Relaxed structures: LiCaAs

The outermost plane of Ca on both faces of a (001) film of LiCaAs was replaced by Sr, Cd or Ba. The film has 12 atoms in its cell. They relaxed, at the in-plane lattice that an earlier step gave it.

A (001) film of LiCaAs, about 8 Å thick, relaxed in PBEsol (our DFT code):
12
Lattice="7.1556 0 0 0 4.2708 0 0 0 19.9969" pbc="T T F"
Ca 6.993 1.068 6.698
Li 2.78 3.203 7.431
As 5.334 3.203 7.357
Li 4.455 1.068 8.325
As 1.91 1.068 8.714
Ca 7.15 3.203 9.647
Ca 3.572 3.203 10.35
As 5.487 1.068 11.283
Li 0.877 1.068 11.672
As 1.756 3.203 12.64
Li 6.358 3.203 12.566
Ca 3.415 1.068 13.299

A (001) film of LiCaAs, about 8 Å thick, relaxed in SOGGA (VASP):
12
Lattice="7.1556 0 0 0 4.2708 0 0 0 19.9969" pbc="T T F"
Ca 6.992 1.068 6.704
Li 2.776 3.203 7.437
As 5.325 3.203 7.36
Li 4.476 1.068 8.373
As 1.91 1.068 8.729
Ca 7.143 3.203 9.645
Ca 3.565 3.203 10.352
As 5.488 1.068 11.268
Li 0.898 1.068 11.624
As 1.748 3.203 12.637
Li 6.354 3.203 12.56
Ca 3.414 1.068 13.293

A (001) film of LiCaAs, about 8 Å thick, relaxed in r2SCAN (our DFT code):
12
Lattice="7.1556 0 0 0 4.2708 0 0 0 19.9969" pbc="T T F"
Ca 7.011 1.068 6.639
As 5.346 3.203 7.307
Li 2.786 3.203 7.406
Li 4.407 1.068 8.173
As 1.916 1.068 8.667
Ca 0.001 3.203 9.647
Ca 3.579 3.203 10.35
As 5.493 1.068 11.33
Li 0.829 1.068 11.824
Li 6.364 3.203 12.591
As 1.768 3.203 12.69
Ca 3.433 1.068 13.358

A (001) film of LiCaAs, about 8 Å thick, with Sr for the outermost Ca, relaxed in PBEsol (our DFT code):
12
Lattice="7.1556 0 0 0 4.2708 0 0 0 19.6018" pbc="T T F"
Sr 7.05 1.068 6.248
As 5.29 3.203 7.118
Li 2.781 3.203 7.303
Li 4.485 1.068 8.175
As 1.905 1.068 8.554
Ca 7.112 3.203 9.397
Ca 3.534 3.203 10.205
As 5.483 1.068 11.048
Li 0.907 1.068 11.427
Li 6.359 3.203 12.299
As 1.712 3.203 12.483
Sr 3.472 1.068 13.354

A (001) film of LiCaAs, about 8 Å thick, with Sr for the outermost Ca, relaxed in SOGGA (VASP):
12
Lattice="7.1556 0 0 0 4.2708 0 0 0 19.6018" pbc="T T F"
Sr 7.049 1.068 6.257
As 5.283 3.203 7.125
Li 2.776 3.203 7.305
Li 4.498 1.068 8.206
As 1.906 1.068 8.563
Ca 7.11 3.203 9.399
Ca 3.533 3.203 10.202
As 5.484 1.068 11.038
Li 0.92 1.068 11.396
Li 6.354 3.203 12.296
As 1.705 3.203 12.477
Sr 3.471 1.068 13.345

A (001) film of LiCaAs, about 8 Å thick, with Sr for the outermost Ca, relaxed in r2SCAN (our DFT code):
12
Lattice="7.1556 0 0 0 4.2708 0 0 0 19.6018" pbc="T T F"
Sr 7.075 1.068 6.177
As 5.297 3.203 7.046
Li 2.793 3.203 7.295
Li 4.452 1.068 8.061
As 1.907 1.068 8.523
Ca 7.099 3.203 9.378
Ca 3.521 3.203 10.223
As 5.485 1.068 11.079
Li 0.875 1.068 11.541
Li 6.37 3.203 12.306
As 1.719 3.203 12.556
Sr 3.497 1.068 13.425

A (001) film of LiCaAs, about 8 Å thick, with Cd for the outermost Ca, relaxed in PBEsol (our DFT code):
12
Lattice="7.1556 0 0 0 4.2708 0 0 0 19.6018" pbc="T T F"
Cd 6.937 1.068 7.051
Li 2.701 3.203 7.113
As 5.373 3.203 7.099
Li 4.481 1.068 8.113
As 1.955 1.068 8.598
Ca 0.02 3.203 9.478
Ca 3.598 3.203 10.123
As 5.533 1.068 11.004
Li 0.903 1.068 11.488
As 1.795 3.203 12.503
Li 6.279 3.203 12.489
Cd 3.359 1.068 12.551

A (001) film of LiCaAs, about 8 Å thick, with Cd for the outermost Ca, relaxed in SOGGA (VASP):
12
Lattice="7.1556 0 0 0 4.2708 0 0 0 19.6018" pbc="T T F"
Cd 6.932 1.068 7.066
Li 2.7 3.203 7.121
As 5.367 3.203 7.101
Li 4.496 1.068 8.156
As 1.955 1.068 8.608
Ca 0.017 3.203 9.479
Ca 3.595 3.203 10.122
As 5.533 1.068 10.994
Li 0.918 1.068 11.446
Cd 3.355 1.068 12.536
As 1.789 3.203 12.5
Li 6.277 3.203 12.48

A (001) film of LiCaAs, about 8 Å thick, with Ba for the outermost Ca, relaxed in PBEsol (our DFT code) (doubtful):
12
Lattice="7.1556 0 0 0 4.2708 0 0 0 19.6018" pbc="T T F"
Ba 7.098 1.068 6.005
As 5.276 3.203 7.088
Li 2.776 3.203 7.347
Li 4.501 1.068 8.198
As 1.886 1.068 8.569
Ca 7.086 3.203 9.369
Ca 3.508 3.203 10.233
As 5.464 1.068 11.033
Li 0.923 1.068 11.404
Li 6.353 3.203 12.255
As 1.698 3.203 12.513
Ba 3.52 1.068 13.597

A (001) film of LiCaAs, about 8 Å thick, with Ba for the outermost Ca, relaxed in SOGGA (VASP):
12
Lattice="7.1556 0 0 0 4.2708 0 0 0 19.6018" pbc="T T F"
Ba 7.095 1.068 6.02
As 5.273 3.203 7.097
Li 2.771 3.203 7.345
Li 4.51 1.068 8.22
As 1.887 1.068 8.573
Ca 7.086 3.203 9.375
Ca 3.509 3.203 10.227
As 5.464 1.068 11.029
Li 0.932 1.068 11.382
Li 6.349 3.203 12.257
As 1.695 3.203 12.505
Ba 3.517 1.068 13.581

A (001) film of LiCaAs, about 8 Å thick, with Ba for the outermost Ca, relaxed in r2SCAN (our DFT code):
12
Lattice="7.1556 0 0 0 4.2708 0 0 0 19.6018" pbc="T T F"
Ba 7.13 1.068 5.921
As 5.275 3.203 7.004
Li 2.788 3.203 7.351
Li 4.477 1.068 8.106
As 1.888 1.068 8.552
Ca 7.064 3.203 9.339
Ca 3.486 3.203 10.263
As 5.466 1.068 11.05
Li 0.899 1.068 11.496
Li 6.366 3.203 12.25
As 1.698 3.203 12.597
Ba 3.552 1.068 13.681
